Relaxed structures: V3Si

A uniaxial stress strained V3Si along [110]. Positive strain is tensile. The atoms and the rest of the lattice relaxed, so that the only stress is the imposed one.

V3Si (Pm-3n), -1% uniaxial strain along [110], relaxed in r2SCAN (VASP):
{"group": "Cccm", "cell": {"a": 6.556, "b": 6.616, "c": 4.724}, "sites": [["Si", "4e", 0.25, 0.25, 0], ["V", "4b", 0, 0.5, 0.25], ["V", "8l", 0.1279, 0.1262, 0.5]]}

V3Si (Pm-3n), -1% uniaxial strain along [110], relaxed in PBEsol (VASP):
{"group": "Cccm", "cell": {"a": 6.512, "b": 6.577, "c": 4.691}, "sites": [["Si", "4e", 0.25, 0.25, 0], ["V", "4b", 0, 0.5, 0.25], ["V", "8l", 0.1283, 0.1262, 0.5]]}

V3Si (Pm-3n), -0.5% uniaxial strain along [110], relaxed in r2SCAN (VASP):
{"group": "Cccm", "cell": {"a": 6.589, "b": 6.608, "c": 4.712}, "sites": [["Si", "4e", 0.25, 0.25, 0], ["V", "4b", 0, 0.5, 0.25], ["V", "8l", 0.1268, 0.1262, 0.5]]}

V3Si (Pm-3n), -0.5% uniaxial strain along [110], relaxed in PBEsol (VASP):
{"group": "Cccm", "cell": {"a": 6.545, "b": 6.573, "c": 4.675}, "sites": [["Si", "4e", 0.25, 0.25, 0], ["V", "4b", 0, 0.5, 0.25], ["V", "8l", 0.127, 0.1259, 0.5]]}

V3Si (Pm-3n), +0.5% uniaxial strain along [110], relaxed in r2SCAN (VASP):
{"group": "Cccm", "cell": {"a": 6.625, "b": 6.655, "c": 4.66}, "sites": [["Si", "4e", 0.25, 0.25, 0], ["V", "4b", 0, 0.5, 0.25], ["V", "8l", 0.1247, 0.1232, 0.5]]}

V3Si (Pm-3n), +0.5% uniaxial strain along [110], relaxed in PBEsol (VASP):
{"group": "Cccm", "cell": {"a": 6.573, "b": 6.611, "c": 4.637}, "sites": [["Si", "4e", 0.25, 0.25, 0], ["V", "4b", 0, 0.5, 0.25], ["V", "8l", 0.125, 0.1235, 0.5]]}

V3Si (Pm-3n), +1% uniaxial strain along [110], relaxed in r2SCAN (VASP):
{"group": "Cccm", "cell": {"a": 6.619, "b": 6.688, "c": 4.649}, "sites": [["Si", "4e", 0.25, 0.25, 0], ["V", "4b", 0, 0.5, 0.25], ["V", "8l", 0.1249, 0.1221, 0.5]]}

V3Si (Pm-3n), +1% uniaxial strain along [110], relaxed in PBEsol (VASP):
{"group": "Cccm", "cell": {"a": 6.567, "b": 6.643, "c": 4.626}, "sites": [["Si", "4e", 0.25, 0.25, 0], ["V", "4b", 0, 0.5, 0.25], ["V", "8l", 0.1251, 0.1224, 0.5]]}

V3Si (Pm-3n), +1% uniaxial strain along [110], other dimensions held, relaxed in r2SCAN (VASP):
{"group": "Cccm", "cell": {"a": 6.622, "b": 6.688, "c": 4.682}, "sites": [["Si", "4e", 0.25, 0.25, 0], ["V", "4b", 0, 0.5, 0.25], ["V", "8l", 0.1256, 0.123, 0.5]]}

V3Si (Pm-3n), +1% uniaxial strain along [110], other dimensions held, relaxed in PBEsol (VASP):
{"group": "Cccm", "cell": {"a": 6.578, "b": 6.643, "c": 4.651}, "sites": [["Si", "4e", 0.25, 0.25, 0], ["V", "4b", 0, 0.5, 0.25], ["V", "8l", 0.1255, 0.1231, 0.5]]}
